Relaxed structures: KSn2Cl5

The amount of In in KSn2Cl5 was varied, by putting it in place of one Sn atom in cells of 32 and 16 atoms. In each cell the atoms and the lattice relaxed.

KSn2Cl5 (I4/mcm), relaxed in r2SCAN:
{"group": "I4/mcm", "cell": {"a": 8.03, "c": 14.049}, "sites": [["Cl", "4c", 0, 0, 0], ["Cl", "16l", 0.1703, 0.3297, 0.1348], ["K", "4a", 0, 0, 0.25], ["Sn", "8h", 0.1758, 0.3242, 0.5]]}

In substituting for Sn in KSn2Cl5 (I4/mcm), 12.5% In, spin-polarized, relaxed in r2SCAN:
32
Lattice="4.0396 4.025 -7.0149 4.0421 4.0189 7.0129 8.0741 -8.0354 0.0049" pbc="T T T"
Cl 6.631 2.783 -5.194
Cl 9.431 -2.559 -5.14
K 12.088 -4.025 -3.487
K 8.106 0.016 -3.495
Cl 9.548 -5.48 -1.879
Cl 6.711 -2.66 -1.901
Cl 10.698 -1.354 -1.894
Cl 5.375 1.394 -1.9
Cl 9.47 2.664 -1.891
Cl 6.718 5.394 -1.886
Cl 8.01 -7.963 -0.001
Sn 6.789 -5.486 -0.005
Cl 12.114 -3.894 -0.004
Sn 9.609 -2.725 -0.005
Sn 13.482 -1.483 -0.002
Sn 5.571 -1.353 -0.013
Cl 7.977 0.04 -0.006
In 2.513 1.169 0.015
Sn 10.835 1.498 0
Sn 6.696 2.534 -0.013
Cl 12.002 4.062 -0.002
Sn 9.523 5.339 -0.017
Cl 9.547 -5.476 1.899
Cl 6.7 -2.648 1.89
Cl 10.703 -1.347 1.879
Cl 5.344 1.387 1.857
Cl 9.474 2.654 1.889
Cl 6.707 5.4 1.879
K 12.096 -4.02 3.485
K 8.102 0.013 3.483
Cl 9.442 -2.56 5.126
Cl 6.627 2.743 5.155

In substituting for Sn in KSn2Cl5 (I4/mcm), 12.5% In, spin-polarized, relaxed in PBE:
32
Lattice="4.0754 4.0623 -7.1921 4.0804 4.0592 7.1932 8.2038 -8.1689 0.0046" pbc="T T T"
Cl 6.709 2.827 -5.364
Cl 9.528 -2.624 -5.314
K 12.261 -4.123 -3.585
K 8.264 -0.059 -3.579
Cl 9.657 -5.593 -1.882
Cl 6.818 -2.744 -1.906
Cl 10.843 -1.378 -1.898
Cl 5.352 1.395 -1.871
Cl 9.545 2.671 -1.898
Cl 6.783 5.409 -1.897
Sn 6.953 -5.627 -0.004
Cl 12.246 -3.993 -0.008
Sn 9.767 -2.801 -0.007
Sn 13.71 -1.523 -0.001
Sn 5.653 -1.425 -0.008
Cl 8.039 0.032 -0.005
Cl 16.22 -0.012 0.005
In 2.7 1.251 0.009
Sn 10.97 1.51 0
Sn 6.79 2.545 -0.012
Cl 12.109 4.1 -0.004
Sn 9.634 5.411 -0.012
Cl 5.338 1.394 1.843
Cl 9.659 -5.59 1.894
Cl 6.812 -2.735 1.9
Cl 10.847 -1.373 1.884
Cl 9.549 2.663 1.897
Cl 6.772 5.409 1.89
K 12.269 -4.117 3.585
K 8.267 -0.061 3.572
Cl 9.545 -2.626 5.301
Cl 6.709 2.809 5.337

In substituting for Sn in KSn2Cl5 (I4/mcm), 25% In, spin-polarized, relaxed in r2SCAN:
{"group": "Fmm2", "cell": {"a": 11.346, "b": 13.977, "c": 11.375}, "sites": [["Cl", "8c", 0, 0.1351, 0.3199], ["Cl", "8c", 0, 0.1354, 0.667], ["Cl", "8d", 0.2467, 0, 0.7604], ["Cl", "16e", 0.1666, 0.1325, 0.0103], ["In", "4a", 0, 0, 0.1673], ["K", "8b", 0.25, 0.25, 0.2503], ["Sn", "4a", 0, 0, 0.8189], ["Sn", "8d", 0.1755, 0, 0.4886]]}

In substituting for Sn in KSn2Cl5 (I4/mcm), 25% In, spin-polarized, relaxed in PBE:
{"group": "Fmm2", "cell": {"a": 11.498, "b": 14.331, "c": 11.572}, "sites": [["Cl", "8c", 0, 0.132, 0.3217], ["Cl", "8c", 0, 0.1324, 0.6651], ["Cl", "8d", 0.2446, 0, 0.7633], ["Cl", "16e", 0.1648, 0.1289, 0.0129], ["In", "4a", 0, 0, 0.1653], ["K", "8b", 0.25, 0.25, 0.2458], ["Sn", "4a", 0, 0, 0.8175], ["Sn", "8d", 0.1756, 0, 0.4868]]}
